Relaxed structures: PdNiAgIn2

Films of PdNiAgIn2 with (11-20) faces were cut to different thicknesses. Each has the bulk's composition, and bare surfaces. Indices refer to the conventional cell of the ordered crystal (P3m1). The in-plane lattice was held at the bulk's, and all atoms relaxed.

The (11-20) surface of PdNiAgIn2 (P3m1), 4.4 Å film, relaxed in PBEsol (Quantum ESPRESSO):
10
Lattice="5.3988 0 0 0 7.5244 0 0 0 15.1765" pbc="T T F"
In 5.035 1.263 6.218
Ag 3.508 3.808 6.538
In 2.111 6.178 6.579
Pd 0.759 3.846 6.743
Ni 4.783 6.225 6.682
Pd 0.759 0.083 8.433
Ni 4.783 2.463 8.495
Ag 3.508 0.046 8.639
In 2.111 2.415 8.598
In 5.035 5.025 8.958

The (11-20) surface of PdNiAgIn2 (P3m1), 6.5 Å film, relaxed in PBEsol (Quantum ESPRESSO):
15
Lattice="5.3988 0 0 0 7.5244 0 0 0 17.353" pbc="T T F"
In 5.083 1.261 6.396
Ni 4.761 6.256 6.523
Pd 0.78 3.782 6.648
Ag 3.502 3.779 6.552
In 2.077 6.207 6.563
Pd 0.797 0.036 8.676
Ag 3.51 0.032 8.676
In 2.077 2.473 8.676
Ni 4.74 2.501 8.676
In 5.06 5.057 8.676
Pd 0.78 3.782 10.705
Ag 3.502 3.779 10.801
In 2.077 6.207 10.79
Ni 4.761 6.256 10.83
In 5.083 1.261 10.957

The (11-20) surface of PdNiAgIn2 (P3m1), 8.7 Å film, relaxed in PBEsol (Quantum ESPRESSO):
20
Lattice="5.3988 0 0 0 7.5244 0 0 0 19.5294" pbc="T T F"
In 5.097 1.234 6.338
Ag 3.49 3.783 6.564
In 2.093 6.19 6.57
Ni 4.789 6.214 6.562
Pd 0.759 3.792 6.696
Pd 0.801 0.027 8.608
Ag 3.508 0.026 8.646
Ni 4.729 2.523 8.561
In 2.064 2.504 8.741
In 5.064 5.058 8.791
In 5.064 1.296 10.738
In 2.064 6.266 10.789
Pd 0.801 3.79 10.922
Ag 3.508 3.788 10.883
Ni 4.729 6.285 10.969
Pd 0.759 0.03 12.834
Ag 3.49 0.02 12.965
In 2.093 2.428 12.96
Ni 4.789 2.452 12.968
In 5.097 4.996 13.191
